Relaxed structures: SnSi2Ge3

A uniaxial stress strained SnSi2Ge3 along [0001]. Positive strain is tensile. Indices refer to the conventional cell of the ordered crystal (P3m1). On the cubic axes of the simpler crystal in which Si and Sn aren't told apart, [0001] is of the type <111>. The atoms and the rest of the lattice relaxed, so that the only stress is the imposed one.

SnSi2Ge3 (P3m1), relaxed in LDA:
{"group": "P3m1", "cell": {"a": 4.017, "c": 9.863}, "sites": [["Ge", "1a", 0, 0, 0.7333], ["Ge", "1b", "1/3", "2/3", 0.4166], ["Ge", "1c", "2/3", "1/3", 0.1017], ["Si", "1b", "1/3", "2/3", 0.6587], ["Si", "1c", "2/3", "1/3", 0.3414], ["Sn", "1a", 0, 0, 0.9984]]}

SnSi2Ge3 (P3m1), -1% uniaxial strain along [0001], relaxed in LDA:
{"group": "P3m1", "cell": {"a": 4.025, "c": 9.764}, "sites": [["Ge", "1a", 0, 0, 0.7327], ["Ge", "1b", "1/3", "2/3", 0.416], ["Ge", "1c", "2/3", "1/3", 0.1011], ["Si", "1b", "1/3", "2/3", 0.6593], ["Si", "1c", "2/3", "1/3", 0.342], ["Sn", "1a", 0, 0, 0.9989]]}

SnSi2Ge3 (P3m1), -0.5% uniaxial strain along [0001], relaxed in LDA:
{"group": "P3m1", "cell": {"a": 4.021, "c": 9.813}, "sites": [["Ge", "1a", 0, 0, 0.733], ["Ge", "1b", "1/3", "2/3", 0.4163], ["Ge", "1c", "2/3", "1/3", 0.1014], ["Si", "1b", "1/3", "2/3", 0.659], ["Si", "1c", "2/3", "1/3", 0.3417], ["Sn", "1a", 0, 0, 0.9986]]}

SnSi2Ge3 (P3m1), +0.5% uniaxial strain along [0001], relaxed in LDA:
{"group": "P3m1", "cell": {"a": 4.014, "c": 9.912}, "sites": [["Ge", "1a", 0, 0, 0.7336], ["Ge", "1b", "1/3", "2/3", 0.4168], ["Ge", "1c", "2/3", "1/3", 0.102], ["Si", "1b", "1/3", "2/3", 0.6584], ["Si", "1c", "2/3", "1/3", 0.3411], ["Sn", "1a", 0, 0, 0.9982]]}

SnSi2Ge3 (P3m1), +1% uniaxial strain along [0001], relaxed in LDA:
{"group": "P3m1", "cell": {"a": 4.01, "c": 9.961}, "sites": [["Ge", "1a", 0, 0, 0.7338], ["Ge", "1b", "1/3", "2/3", 0.417], ["Ge", "1c", "2/3", "1/3", 0.1023], ["Si", "1b", "1/3", "2/3", 0.6581], ["Si", "1c", "2/3", "1/3", 0.3408], ["Sn", "1a", 0, 0, 0.998]]}

SnSi2Ge3 (P3m1), +1% uniaxial strain along [0001], other dimensions held, relaxed in LDA:
{"group": "P3m1", "cell": {"a": 4.017, "c": 9.961}, "sites": [["Ge", "1a", 0, 0, 0.7338], ["Ge", "1b", "1/3", "2/3", 0.4169], ["Ge", "1c", "2/3", "1/3", 0.1021], ["Si", "1b", "1/3", "2/3", 0.6582], ["Si", "1c", "2/3", "1/3", 0.3408], ["Sn", "1a", 0, 0, 0.9981]]}
